Relaxed structures: HfSnS4

In HfSnS4, every S atom was replaced by O, Se or Te. Each began in the structure of HfSnS4, and the atoms and the lattice relaxed within its symmetry.

HfSnSe4 (P-3m1), held on the lattice of HfSnS4, relaxed in PBE+D3(BJ) (GPAW):
{"group": "P-3m1", "cell": {"a": 3.635, "c": 11.586}, "sites": [["Hf", "1b", 0, 0, 0.5], ["Se", "2d", "1/3", "2/3", 0.3615], ["Se", "2d", "1/3", "2/3", 0.8592], ["Sn", "1a", 0, 0, 0]]}
